Relaxed structures: KMgF3

In KMgF3, every Mg atom was replaced by Ca, V or Zn. Each began in the structure of KMgF3, and the atoms and the lattice relaxed within its symmetry.

KCaF3 (Pm-3m), unstable to distortion according to a learned potential, relaxed in PBE (Quantum ESPRESSO):
{"group": "Pm-3m", "cell": {"a": 4.473}, "sites": [["Ca", "1a", 0, 0, 0], ["F", "3d", 0, 0, 0.5], ["K", "1b", 0.5, 0.5, 0.5]]}

KVF3 (Pm-3m), spin-polarized, not the ground state, relaxed in PBEsol (VASP):
{"group": "Pm-3m", "cell": {"a": 4.109}, "sites": [["F", "3d", 0, 0, 0.5], ["K", "1b", 0.5, 0.5, 0.5], ["V", "1a", 0, 0, 0]]}

KVF3 (Pm-3m), spin-polarized, not the ground state, relaxed in PBE (Quantum ESPRESSO):
{"group": "Pm-3m", "cell": {"a": 4.178}, "sites": [["F", "3d", 0, 0, 0.5], ["K", "1b", 0.5, 0.5, 0.5], ["V", "1a", 0, 0, 0]]}

KZnF3 (Pm-3m), relaxed in PBEsol (VASP):
{"group": "Pm-3m", "cell": {"a": 4.058}, "sites": [["F", "3d", 0, 0, 0.5], ["K", "1b", 0.5, 0.5, 0.5], ["Zn", "1a", 0, 0, 0]]}

KZnF3 (Pm-3m), relaxed in PBE (Quantum ESPRESSO):
{"group": "Pm-3m", "cell": {"a": 4.122}, "sites": [["F", "3d", 0, 0, 0.5], ["K", "1b", 0.5, 0.5, 0.5], ["Zn", "1a", 0, 0, 0]]}

KVF3 (Pm-3m), held on the lattice of KMgF3, spin-polarized, relaxed in PBE (Quantum ESPRESSO):
{"group": "Pm-3m", "cell": {"a": 4.051}, "sites": [["F", "3d", 0, 0, 0.5], ["K", "1b", 0.5, 0.5, 0.5], ["V", "1a", 0, 0, 0]]}
